Relaxed structures: CdHgTe2

In CdHgTe2, every Te atom was replaced by S or Se. Each began in the structure of CdHgTe2, and the atoms and the lattice relaxed within its symmetry.

CdHgSe2 (R3m), relaxed in PBE (VASP):
{"group": "R3m", "cell": {"a": 4.414, "c": 21.566}, "sites": [["Cd", "3a", 0, 0, 0.0005], ["Hg", "3a", 0, 0, 0.4998], ["Se", "3a", 0, 0, 0.374], ["Se", "3a", 0, 0, 0.8756]]}
